Relaxed structures: InAl3P4

One point defect at a time was put into InAl3P4: In vacancy; In interstitial; H interstitial. The perfect cell has 48 atoms. Its lattice was held, and the atoms relaxed.

A neutral In vacancy in InAl3P4 (Cm), 48-atom cell, spin-polarized, relaxed in r2SCAN:
47
Lattice="7.3282 -5.9061 0.0027 -7.3282 -5.9061 -0.0027 -0.9494 -5.9061 -12.0605" pbc="T T T"
Al -4.877 -13.799 -11.546
Al 2.46 -11.812 -11.532
Al -4.877 -9.825 -11.546
Al -1.462 -15.799 -11.147
Al -1.489 -11.812 -11.07
Al -1.462 -7.825 -11.147
P -2.688 -13.806 -10.557
P -2.688 -9.819 -10.557
P 4.613 -11.812 -10.5
P 0.647 -11.812 -9.937
P -6.682 -9.837 -9.946
P 0.646 -7.881 -9.943
Al 0.806 -13.779 -8.554
Al 0.806 -9.845 -8.554
Al 0.81 -5.906 -8.573
In -3.074 -9.829 -8.045
In 4.254 -7.889 -8.042
In -3.076 -5.906 -8.012
P -4.467 -11.812 -7.39
P 2.844 -9.853 -7.337
P -4.484 -7.866 -7.339
P -0.844 -13.776 -6.839
P -0.844 -9.848 -6.839
P -0.835 -5.906 -6.842
Al -0.726 -11.812 -5.478
Al -0.712 -7.878 -5.505
Al -0.712 -3.935 -5.505
Al 2.667 -9.822 -4.975
Al -4.661 -7.896 -4.978
Al 2.655 -5.906 -5.034
P 1.446 -11.812 -4.469
P 1.434 -7.865 -4.472
P 1.434 -3.947 -4.472
P -2.55 -11.812 -3.916
P -2.505 -7.9 -3.889
P -2.505 -3.912 -3.889
Al -2.392 -5.906 -2.554
Al -2.303 -9.883 -2.493
Al 5.025 -7.835 -2.491
In 1.04 -7.997 -1.977
In 1.04 -3.815 -1.977
P -0.198 -10.141 -1.416
P -0.323 -5.906 -1.357
P -0.198 -1.671 -1.416
P 3.304 -7.865 -0.823
P -4.005 -5.906 -0.803
P 3.304 -3.947 -0.823

A neutral In vacancy in InAl3P4 (Cm), 48-atom cell, spin-polarized, relaxed in PBEsol (doubtful):
47
Lattice="7.3053 -5.8957 0.002 -7.3053 -5.8957 -0.002 -0.9454 -5.8957 -12.0264" pbc="T T T"
Al -4.864 -13.706 -11.569
Al -4.864 -9.877 -11.569
Al 2.435 -11.791 -11.505
Al -1.459 -15.791 -11.115
Al -1.459 -7.792 -11.115
Al -1.475 -11.791 -11.045
P -2.682 -13.784 -10.551
P -2.682 -9.799 -10.551
P 4.581 -11.791 -10.456
P 0.647 -11.791 -9.9
P -6.653 -9.821 -9.935
P 0.653 -7.866 -9.933
Al 0.806 -5.896 -8.568
Al 0.819 -13.762 -8.535
Al 0.819 -9.821 -8.535
In -3.043 -13.771 -8.027
In -3.043 -9.811 -8.027
In -3.066 -5.896 -7.969
P -4.445 -11.791 -7.384
P 2.85 -9.827 -7.304
P -4.455 -7.86 -7.306
P -0.822 -13.742 -6.814
P -0.822 -9.841 -6.814
P -0.821 -5.896 -6.821
Al -0.706 -7.868 -5.485
Al -0.706 -3.923 -5.485
Al -0.645 -11.791 -5.428
Al 2.642 -5.896 -5.022
Al 2.654 -9.855 -4.934
Al -4.652 -7.832 -4.936
P 1.44 -7.871 -4.456
P 1.44 -3.921 -4.456
P 1.444 -11.791 -4.249
P -2.538 -11.791 -3.934
P -2.482 -7.881 -3.862
P -2.482 -3.91 -3.862
Al -2.313 -9.882 -2.503
Al 4.993 -7.805 -2.501
Al -2.411 -5.896 -2.494
In 1.026 -8.034 -1.972
In 1.026 -3.758 -1.972
P -0.195 -10.265 -1.426
P -0.301 -5.896 -1.363
P -0.195 -1.527 -1.426
P -4.174 -5.896 -0.921
P 3.288 -7.865 -0.821
P 3.288 -3.926 -0.821

A neutral In interstitial in InAl3P4 (Cm), 48-atom cell, relaxed in r2SCAN:
49
Lattice="7.3282 -5.9061 0.0027 -7.3282 -5.9061 -0.0027 -0.9494 -5.9061 -12.0605" pbc="T T T"
Al -4.82 -13.81 -11.469
Al 2.508 -11.864 -11.467
Al -4.811 -9.884 -11.507
Al -1.453 -11.855 -11.017
Al -1.453 -7.912 -11.017
Al -1.441 -15.79 -10.913
P -2.665 -13.816 -10.477
P 4.663 -11.857 -10.474
P -2.658 -9.884 -10.517
P 0.685 -11.868 -9.903
P -6.601 -9.884 -9.903
P 0.685 -7.9 -9.903
Al 0.826 -9.884 -8.555
Al 0.868 -13.829 -8.533
Al 0.868 -5.938 -8.533
In -3.05 -9.884 -8.04
In 4.261 -7.92 -7.994
In -3.068 -5.942 -7.997
P 2.858 -9.884 -7.359
P -4.433 -11.844 -7.336
P -4.433 -7.923 -7.336
P -0.81 -13.894 -6.865
P -0.815 -9.884 -6.855
P -0.81 -5.873 -6.865
Al -0.693 -11.951 -5.588
Al -0.693 -7.817 -5.588
Al -0.668 -3.978 -5.461
Al 2.742 -9.884 -5.037
Al -4.591 -7.982 -5.012
Al 2.738 -5.879 -5.009
P 1.514 -11.926 -4.485
P 1.514 -7.842 -4.485
P 1.476 -3.978 -4.424
P -2.49 -11.863 -3.867
In -0.139 -9.884 -3.866
P -2.49 -7.904 -3.867
P -2.49 -3.978 -3.881
Al 4.96 -7.917 -2.502
Al -2.368 -5.944 -2.505
Al -2.459 -9.884 -2.387
In 1.132 -7.837 -1.881
In -6.197 -6.025 -1.884
In 1.065 -3.978 -1.938
P -0.343 -5.934 -1.293
P -0.343 -2.022 -1.293
P -0.322 -9.884 -1.2
P 3.362 -7.909 -0.754
P -3.966 -5.952 -0.757
P 3.262 -3.978 -0.696

A neutral In interstitial in InAl3P4 (Cm), 48-atom cell, relaxed in PBEsol:
49
Lattice="7.3053 -5.8957 0.002 -7.3053 -5.8957 -0.002 -0.9454 -5.8957 -12.0264" pbc="T T T"
Al -4.793 -9.866 -11.48
Al -4.808 -13.781 -11.433
Al 2.497 -11.847 -11.431
Al -1.446 -11.836 -10.984
Al -1.446 -7.897 -10.984
Al -1.435 -15.762 -10.875
P -2.646 -9.866 -10.486
P -2.657 -13.792 -10.446
P 4.648 -11.837 -10.444
P 0.681 -11.849 -9.872
P -6.573 -9.866 -9.879
P 0.681 -7.884 -9.872
Al 0.869 -13.808 -8.514
Al 0.816 -9.866 -8.534
Al 0.869 -5.925 -8.514
In -3.033 -9.866 -8.015
In 4.243 -7.909 -7.972
In -3.062 -5.928 -7.974
P -4.413 -11.821 -7.316
P 2.845 -9.866 -7.339
P -4.413 -7.911 -7.316
P -0.809 -13.884 -6.855
P -0.809 -5.848 -6.855
P -0.81 -9.866 -6.824
Al -0.682 -11.944 -5.583
Al -0.682 -7.788 -5.583
Al -0.663 -3.971 -5.437
Al 2.727 -9.866 -5.018
Al -4.564 -7.973 -4.993
Al 2.741 -5.863 -4.991
P 1.514 -11.91 -4.47
P 1.514 -7.823 -4.47
P 1.476 -3.971 -4.401
P -2.463 -11.831 -3.857
In -0.145 -9.866 -3.862
P -2.463 -7.901 -3.857
P -2.484 -3.971 -3.87
Al 4.939 -7.9 -2.504
Al -2.366 -5.937 -2.506
Al -2.465 -9.866 -2.367
In 1.123 -7.827 -1.88
In -6.183 -6.01 -1.882
In 1.054 -3.971 -1.926
P -0.345 -5.926 -1.291
P -0.345 -2.016 -1.291
P -0.323 -9.866 -1.196
P 3.349 -7.894 -0.756
P -3.956 -5.943 -0.758
P 3.236 -3.971 -0.681

A neutral H interstitial in InAl3P4 (Cm), 48-atom cell, relaxed in r2SCAN:
49
Lattice="7.3282 -5.9061 0.0027 -7.3282 -5.9061 -0.0027 -0.9494 -5.9061 -12.0605" pbc="T T T"
Al -4.829 -9.816 -11.555
Al -4.771 -13.704 -11.495
Al 2.557 -11.833 -11.492
Al -1.449 -15.722 -11.084
Al -1.444 -11.77 -11.051
Al -1.444 -7.862 -11.051
P -2.628 -13.742 -10.5
P 4.7 -11.795 -10.497
P -2.672 -9.816 -10.53
P 0.702 -11.775 -9.956
P -6.642 -9.816 -9.965
P 0.702 -7.856 -9.956
Al 0.83 -13.754 -8.582
Al 0.849 -9.816 -8.563
Al 0.83 -5.877 -8.582
In -3.049 -13.749 -8.021
In -3.049 -9.816 -8.034
In -3.049 -5.882 -8.021
P -4.456 -11.783 -7.401
P 2.886 -9.816 -7.374
P -4.456 -7.849 -7.401
P -0.811 -13.741 -6.865
P -0.81 -9.816 -6.861
P -0.811 -5.89 -6.865
Al -0.704 -3.91 -5.576
Al -0.687 -11.784 -5.53
Al -0.687 -7.847 -5.53
Al -4.656 -7.83 -5.074
Al 2.673 -5.895 -5.071
Al 2.685 -9.816 -5.043
P 1.468 -3.91 -4.603
P 1.465 -11.781 -4.506
P 1.465 -7.851 -4.506
P -2.522 -11.781 -3.96
P -2.522 -7.85 -3.96
P -2.495 -3.91 -3.917
Al -2.313 -9.816 -2.605
Al 4.92 -7.807 -2.547
Al -2.408 -5.918 -2.55
In 0.571 -3.91 -2.283
In 1.092 -11.776 -2.019
In 1.092 -7.855 -2.019
P -0.312 -9.816 -1.364
P -0.4 -5.977 -1.33
P -0.4 -1.842 -1.33
H 2.199 -3.91 -1.195
P 3.307 -7.844 -0.818
P -4.021 -5.881 -0.82
P 3.581 -3.91 -0.705

A neutral H interstitial in InAl3P4 (Cm), 48-atom cell, relaxed in PBEsol:
49
Lattice="7.3053 -5.8957 0.002 -7.3053 -5.8957 -0.002 -0.9454 -5.8957 -12.0264" pbc="T T T"
Al -4.754 -13.677 -11.462
Al 2.551 -11.816 -11.46
Al -4.811 -9.798 -11.521
Al -1.445 -15.694 -11.053
Al -1.434 -11.746 -11.013
Al -1.434 -7.851 -11.013
P -2.615 -13.717 -10.467
P 4.691 -11.775 -10.465
P -2.662 -9.798 -10.494
P 0.706 -11.753 -9.926
P -6.621 -9.798 -9.941
P 0.706 -7.844 -9.926
Al 0.825 -13.731 -8.565
Al 0.825 -5.866 -8.565
Al 0.849 -9.798 -8.538
In -3.037 -13.724 -7.996
In -3.037 -9.798 -8.006
In -3.037 -5.873 -7.996
P -4.44 -11.762 -7.384
P 2.885 -9.798 -7.352
P -4.44 -7.835 -7.384
P -0.805 -13.715 -6.845
P -0.805 -9.798 -6.84
P -0.805 -5.882 -6.845
Al -0.698 -3.903 -5.563
Al -0.68 -11.762 -5.515
Al -0.68 -7.835 -5.515
Al -4.638 -7.809 -5.06
Al 2.667 -5.891 -5.058
Al 2.687 -9.798 -5.024
P 1.475 -3.903 -4.594
P 1.466 -11.756 -4.488
P 1.466 -7.841 -4.488
P -2.511 -11.764 -3.955
P -2.511 -7.833 -3.955
P -2.474 -3.903 -3.902
Al -2.322 -9.798 -2.613
Al 4.902 -7.793 -2.544
Al -2.404 -5.909 -2.546
In 0.535 -3.903 -2.301
In 1.085 -11.749 -2.011
In 1.085 -7.848 -2.011
P -0.325 -9.798 -1.364
P -0.396 -5.971 -1.323
P -0.396 -1.834 -1.323
H 2.16 -3.903 -1.161
P 3.295 -7.833 -0.817
P -4.01 -5.868 -0.819
P 3.56 -3.903 -0.708
